Crystal record: Eu2NdMn6Si6 (I4/mmm)

The starting structure is that of NdLa2Mn6Si6 (I4/mmm), with La replaced by Eu.

Method
VASP relaxed the atoms and the lattice in PBE+U, with PBE PAW potentials (Si, Mn_pv, Nd_3, Eu), a 520 eV cutoff, Gaussian smearing of 0.1 eV, U = 6 eV on Eu f and 7×7×7 k-points along the computed cell's own vectors. The spins are collinear and spin–orbit coupling is left out, so no moment has an orbital part. An atom's moment is the part within a sphere round it, so the atoms' moments needn't add up to the cell's. In a test, such moments on V to Ni lay typically 0.2 to 0.4 μB from measured ordered moments. In a test, a search of spin orders like the one below ended with antiparallel spins for three in four known antiferromagnets, and with parallel ones for seven in eight ferromagnets.

Computing times, on virtual CPUs of a shared Intel Xeon server
Method | k-points | Work | Runs | Total CPU time
PBE+U (VASP) | 7×7×7 | 1 cell of 15 atoms, relaxed | 6 | 36 h
A total includes any relaxation, mostly from another method's geometry, and further runs for band edges, spin states, other properties or references, whose cells and meshes can differ.

The 4f electrons of Nd are frozen in the core, as in Nd³⁺, so no computed moment includes theirs. By Hund's rules the free ion has 3.27 μB, from spin and orbit together, and a crystal's field can lower that. The PBE+U formation energy is against the pure elements, each relaxed by the same method, and has no fitted corrections. In a test on known compounds, such values lay typically 0.05 eV per atom from measured enthalpies, and over 0.18 in one case of ten. It doesn't show whether the crystal is stable against other compounds.

Structure
The crystal is tetragonal (I4/mmm). Its 15-atom cell in extended XYZ format, in Å:
15
Lattice="0 -3.9794 0 -3.9794 0 0 1.9897 -1.9897 -15.9703" pbc="T T T"
Si 0 -3.979 -14.655
Si -1.99 -1.99 -9.29
Si 0 -3.979 -3.926
Si -1.99 -1.99 -12.044
Si 0 -3.979 -6.68
Si -1.99 -1.99 -1.315
Mn -1.99 -3.979 -13.352
Mn 0 -1.99 -7.985
Mn -1.99 -3.979 -2.618
Mn 0 -1.99 -13.352
Mn -1.99 -3.979 -7.985
Mn 0 -1.99 -2.618
Nd 0 0 0
Eu 0 -3.979 -10.672
Eu -1.99 -1.99 -5.299

Spin moments in μB, without the 4f electrons of Nd, in the same order of atoms:
PBE+U: 0.08 0.09 0.09 0.09 0.09 0.08 −2.03 −2.09 −2.03 −2.03 −2.09 −2.03 0.10 6.68 6.68

Results
Property | Method and value
Net spin moment of the 15-atom cell, without the 4f electrons of Nd | PBE+U gives 2.63 μB
Formation energy | PBE+U gives −0.433 eV/atom
Volume | PBE+U gives 16.86 Å³ per atom

In PBE+U the state given has antiparallel spins that don't cancel, and no gap or one of under 0.1 eV. Its spins started with sizes of 4 μB on Mn and 7 μB on Eu. The crystal was first relaxed from a start with the spin of Eu opposed to those of the 3d metals, and two other patterns of signs were then tried at that geometry. The first state is the one given. The nearest other had parallel spins, with a net moment of 25.57 μB for this cell, and lay 18 meV per atom of Eu or Mn above it. An order that wasn't tried may lie lower. The relaxation kept the symmetry of the atoms and their starting spins. Any distortions of under 0.02 Å were then averaged out.